K2NaLiSSe (Pmm2)

K2NaLiSSe was modelled from K2Li2SSe (P4mm) by replacing 50% of the Li by Na in an ordered pattern.

Our DFT code relaxed the cell in r2SCAN, with our DFT code's soft PAW datasets, plane waves to 500 eV, Gaussian smearing of 0.02 eV. That geometry also served for the hybrid HSE06 (VASP). A copy was also relaxed with PBEsol (our DFT code) and the machine-learned potential PET-MAD-S 1.6+D3(BJ).

Computing times, on virtual CPUs of a shared AMD EPYC server
Method | k-points | One run
r2SCAN (our DFT code) | 6×6×4 | 42 s on 1 CPU
PBEsol (our DFT code) | 6×6×4 | 22 s on 1 CPU
v2-sregTM (VASP) | 6×6×4 | not given
r2SCAN+D3(BJ) (our DFT code) | 6×6×4 | 23 s on 1 CPU
HSE06 (VASP) | 3×3×2 | not given
HSE12s (our DFT code) | 3×3×2 | 26 s on 1 CPU
PET-MAD-S 1.6+D3(BJ) | n/a | under 1 s on 1 CPU
One run is the wall time to compute the 6-atom cell from scratch, at fixed geometry with those k-points, plus any analysis of its bands, orbitals and charges, which differs between methods.

The formation energy's elemental references include the S8 molecule.

data_K2NaLiSSe
_symmetry_space_group_name_H-M 'Pmm2'
_symmetry_Int_Tables_number 25
_cell_length_a 4.551
_cell_length_b 4.554
_cell_length_c 7.331
_cell_angle_alpha 90
_cell_angle_beta 90
_cell_angle_gamma 90
loop_
_atom_site_label
_atom_site_fract_x
_atom_site_fract_y
_atom_site_fract_z
Na1 0 0.5 0.328
Li1 0.5 0 0.3309
S1 0.5 0.5 0.1305
K1 0 0 0.9951
K2 0.5 0.5 0.6883
Se1 0 0 0.5445

At 0 K, r2SCAN finds no imaginary vibration at the zone centre.

Band gap (eV): r2SCAN gives 3.11, HSE06 gives 3.49, PBEsol gives 2.47
Formation energy (eV/atom): r2SCAN gives −1.335, PBEsol gives −1.137, PET-MAD-S 1.6+D3(BJ) gives −1.405
Volume per atom (Å³): r2SCAN gives 25.32, PBEsol gives 24.81, PET-MAD-S 1.6+D3(BJ) gives 24.50
Mean static permittivity: r2SCAN gives 9.6, PBEsol gives 10.3
Bulk modulus (GPa): PBEsol gives 26, PET-MAD-S 1.6+D3(BJ) gives 28
Harmonic-mean electron mass (m_e): r2SCAN gives 0.307, PBEsol gives 0.278

In r2SCAN the gap is nearly direct; the valence edge is mainly Se p and S p.